Relaxed structures: HfTi3Si4

The Ti and Hf atoms of HfTi3Si4 were arranged in different patterns on the sites that they share. All patterns used one cell of 16 atoms with 8 of these sites, and the atoms and the lattice relaxed.

HfTi3Si4 (P21/m), relaxed in r2SCAN (VASP):
{"group": "P2_1/m", "cell": {"a": 6.614, "b": 3.663, "c": 10.128, "beta": 90.51}, "sites": [["Hf", "2e", 0.3205, 0.25, 0.6873], ["Si", "2e", 0.0286, 0.75, 0.6789], ["Si", "2e", 0.0516, 0.75, 0.1755], ["Si", "2e", 0.4493, 0.25, 0.4283], ["Si", "2e", 0.4566, 0.25, 0.9314], ["Ti", "2e", 0.1743, 0.75, 0.9354], ["Ti", "2e", 0.1762, 0.75, 0.4385], ["Ti", "2e", 0.3278, 0.25, 0.1847]]}

HfTi3Si4 (Pm), Pm order with 40% unlike pairs, relaxed in r2SCAN (VASP):
{"group": "Pm", "cell": {"a": 5.062, "b": 3.663, "c": 6.616, "beta": 90.5}, "sites": [["Hf", "1b", 0.3717, 0.5, 0.3319], ["Si", "1a", 0.1388, 0, 0.5618], ["Si", "1a", 0.3572, 0, 0.0405], ["Si", "1b", 0.6486, 0.5, 0.9602], ["Si", "1b", 0.8584, 0.5, 0.4683], ["Ti", "1a", 0.6276, 0, 0.6839], ["Ti", "1a", 0.8746, 0, 0.1833], ["Ti", "1b", 0.1275, 0.5, 0.8327]]}

HfTi3Si4 (Pm), Pm order with 40% unlike pairs, relaxed in PBE (GPAW):
{"group": "Pm", "cell": {"a": 5.085, "b": 3.684, "c": 6.651, "beta": 90.51}, "sites": [["Hf", "1b", 0.371, 0.5, 0.3315], ["Si", "1a", 0.14, 0, 0.5628], ["Si", "1a", 0.3556, 0, 0.0399], ["Si", "1b", 0.6504, 0.5, 0.96], ["Si", "1b", 0.8574, 0.5, 0.4683], ["Ti", "1a", 0.628, 0, 0.6841], ["Ti", "1a", 0.8743, 0, 0.1836], ["Ti", "1b", 0.1276, 0.5, 0.8325]]}

HfTi3Si4 (Pmc21), relaxed in PBE (GPAW):
{"group": "Pmc2_1", "cell": {"a": 3.688, "b": 10.161, "c": 6.656}, "sites": [["Hf", "2b", 0.5, 0.4369, 0.8178], ["Si", "2a", 0, 0.0501, 0.038], ["Si", "2a", 0, 0.4407, 0.5326], ["Si", "2b", 0.5, 0.1917, 0.9525], ["Si", "2b", 0.5, 0.2947, 0.4441], ["Ti", "2a", 0, 0.1869, 0.6712], ["Ti", "2a", 0, 0.3103, 0.1661], ["Ti", "2b", 0.5, 0.0583, 0.315]]}

HfTi3Si4 (Pm), Pm order with 30% unlike pairs, relaxed in r2SCAN (VASP):
{"group": "Pm", "cell": {"a": 6.61, "b": 3.664, "c": 10.119, "beta": 90.07}, "sites": [["Hf", "1a", 0.1843, 0, 0.5639], ["Hf", "1b", 0.3345, 0.5, 0.3124], ["Si", "1a", 0.0389, 0, 0.3167], ["Si", "1a", 0.0502, 0, 0.8262], ["Si", "1a", 0.5497, 0, 0.926], ["Si", "1a", 0.567, 0, 0.4301], ["Si", "1b", 0.4639, 0.5, 0.0662], ["Si", "1b", 0.4784, 0.5, 0.5754], ["Si", "1b", 0.9568, 0.5, 0.6832], ["Si", "1b", 0.9578, 0.5, 0.1737], ["Ti", "1a", 0.1825, 0, 0.0634], ["Ti", "1a", 0.6807, 0, 0.1831], ["Ti", "1a", 0.686, 0, 0.689], ["Ti", "1b", 0.3305, 0.5, 0.8137], ["Ti", "1b", 0.8279, 0.5, 0.9355], ["Ti", "1b", 0.8363, 0.5, 0.4371]]}

HfTi3Si4 (Pm), Pm order with 30% unlike pairs, relaxed in PBE (GPAW):
{"group": "Pm", "cell": {"a": 6.645, "b": 3.685, "c": 10.164, "beta": 90.07}, "sites": [["Hf", "1a", 0.1847, 0, 0.5642], ["Hf", "1b", 0.3342, 0.5, 0.3126], ["Si", "1a", 0.0382, 0, 0.317], ["Si", "1a", 0.0504, 0, 0.8272], ["Si", "1a", 0.5499, 0, 0.9252], ["Si", "1a", 0.5681, 0, 0.4295], ["Si", "1b", 0.4638, 0.5, 0.0665], ["Si", "1b", 0.4789, 0.5, 0.5764], ["Si", "1b", 0.9561, 0.5, 0.6828], ["Si", "1b", 0.9574, 0.5, 0.1726], ["Ti", "1a", 0.1828, 0, 0.0637], ["Ti", "1a", 0.6808, 0, 0.1827], ["Ti", "1a", 0.6864, 0, 0.689], ["Ti", "1b", 0.3302, 0.5, 0.814], ["Ti", "1b", 0.8273, 0.5, 0.9352], ["Ti", "1b", 0.8364, 0.5, 0.4371]]}
